Relaxed structures: BaSrNiWO6

A uniaxial stress strained BaSrNiWO6 along [001]. Positive strain is tensile. The atoms and the rest of the lattice relaxed, so that the only stress is the imposed one.

BaSrNiWO6 (F-43m), spin-polarized, relaxed in r2SCAN (VASP):
{"group": "F-43m", "cell": {"a": 7.989}, "sites": [["Ba", "4c", 0.25, 0.25, 0.25], ["Ni", "4b", 0, 0, 0.5], ["O", "24f", 0, 0, 0.2414], ["Sr", "4d", 0.25, 0.25, 0.75], ["W", "4a", 0, 0, 0]]}

BaSrNiWO6 (F-43m), -1.6% uniaxial strain along [001], spin-polarized, relaxed in r2SCAN (VASP):
{"group": "I-4m2", "cell": {"a": 5.677, "c": 7.862}, "sites": [["Ba", "2d", 0, 0.5, 0.75], ["Ni", "2b", 0, 0, 0.5], ["O", "4e", 0, 0, 0.2435], ["O", "8g", 0.2406, 0.2406, 0], ["Sr", "2c", 0, 0.5, 0.25], ["W", "2a", 0, 0, 0]]}

BaSrNiWO6 (F-43m), -1.6% uniaxial strain along [001], spin-polarized, relaxed in PBEsol (VASP):
{"group": "I-4m2", "cell": {"a": 5.636, "c": 7.804}, "sites": [["Ba", "2c", 0, 0.5, 0.25], ["Ni", "2b", 0, 0, 0.5], ["O", "4e", 0, 0, 0.245], ["O", "8g", 0.2422, 0.2422, 0], ["Sr", "2d", 0, 0.5, 0.75], ["W", "2a", 0, 0, 0]]}

BaSrNiWO6 (F-43m), -0.8% uniaxial strain along [001], spin-polarized, relaxed in r2SCAN (VASP):
{"group": "I-4m2", "cell": {"a": 5.663, "c": 7.926}, "sites": [["Ba", "2d", 0, 0.5, 0.75], ["Ni", "2b", 0, 0, 0.5], ["O", "4e", 0, 0, 0.2425], ["O", "8g", 0.241, 0.241, 0], ["Sr", "2c", 0, 0.5, 0.25], ["W", "2a", 0, 0, 0]]}

BaSrNiWO6 (F-43m), -0.8% uniaxial strain along [001], spin-polarized, relaxed in PBEsol (VASP):
{"group": "I-4m2", "cell": {"a": 5.622, "c": 7.867}, "sites": [["Ba", "2d", 0, 0.5, 0.75], ["Ni", "2b", 0, 0, 0.5], ["O", "4e", 0, 0, 0.244], ["O", "8g", 0.2426, 0.2426, 0], ["Sr", "2c", 0, 0.5, 0.25], ["W", "2a", 0, 0, 0]]}

BaSrNiWO6 (F-43m), +0.8% uniaxial strain along [001], spin-polarized, relaxed in r2SCAN (VASP):
{"group": "I-4m2", "cell": {"a": 5.636, "c": 8.054}, "sites": [["Ba", "2d", 0, 0.5, 0.75], ["Ni", "2b", 0, 0, 0.5], ["O", "4e", 0, 0, 0.2402], ["O", "8g", 0.2417, 0.2417, 0], ["Sr", "2c", 0, 0.5, 0.25], ["W", "2a", 0, 0, 0]]}

BaSrNiWO6 (F-43m), +0.8% uniaxial strain along [001], spin-polarized, relaxed in PBEsol (VASP):
{"group": "I-4m2", "cell": {"a": 5.595, "c": 7.994}, "sites": [["Ba", "2d", 0, 0.5, 0.75], ["Ni", "2b", 0, 0, 0.5], ["O", "4e", 0, 0, 0.2419], ["O", "8g", 0.2432, 0.2432, 0], ["Sr", "2c", 0, 0.5, 0.25], ["W", "2a", 0, 0, 0]]}

BaSrNiWO6 (F-43m), +1.6% uniaxial strain along [001], spin-polarized, relaxed in r2SCAN (VASP):
{"group": "I-4m2", "cell": {"a": 5.623, "c": 8.118}, "sites": [["Ba", "2d", 0, 0.5, 0.75], ["Ni", "2b", 0, 0, 0.5], ["O", "4e", 0, 0, 0.2391], ["O", "8g", 0.242, 0.242, 0], ["Sr", "2c", 0, 0.5, 0.25], ["W", "2a", 0, 0, 0]]}

BaSrNiWO6 (F-43m), +1.6% uniaxial strain along [001], spin-polarized, relaxed in PBEsol (VASP):
{"group": "I-4m2", "cell": {"a": 5.583, "c": 8.057}, "sites": [["Ba", "2d", 0, 0.5, 0.75], ["Ni", "2b", 0, 0, 0.5], ["O", "4e", 0, 0, 0.2407], ["O", "8g", 0.2436, 0.2436, 0], ["Sr", "2c", 0, 0.5, 0.25], ["W", "2a", 0, 0, 0]]}

BaSrNiWO6 (F-43m), +1.6% uniaxial strain along [001], other dimensions held, spin-polarized, relaxed in r2SCAN (VASP):
{"group": "I-4m2", "cell": {"a": 5.65, "c": 8.118}, "sites": [["Ba", "2d", 0, 0.5, 0.75], ["Ni", "2b", 0, 0, 0.5], ["O", "4e", 0, 0, 0.239], ["O", "8g", 0.2414, 0.2414, 0], ["Sr", "2c", 0, 0.5, 0.25], ["W", "2a", 0, 0, 0]]}

BaSrNiWO6 (F-43m), +1.6% uniaxial strain along [001], other dimensions held, spin-polarized, relaxed in PBEsol (VASP):
{"group": "I-4m2", "cell": {"a": 5.608, "c": 8.057}, "sites": [["Ba", "2d", 0, 0.5, 0.75], ["Ni", "2b", 0, 0, 0.5], ["O", "4e", 0, 0, 0.2407], ["O", "8g", 0.243, 0.243, 0], ["Sr", "2c", 0, 0.5, 0.25], ["W", "2a", 0, 0, 0]]}
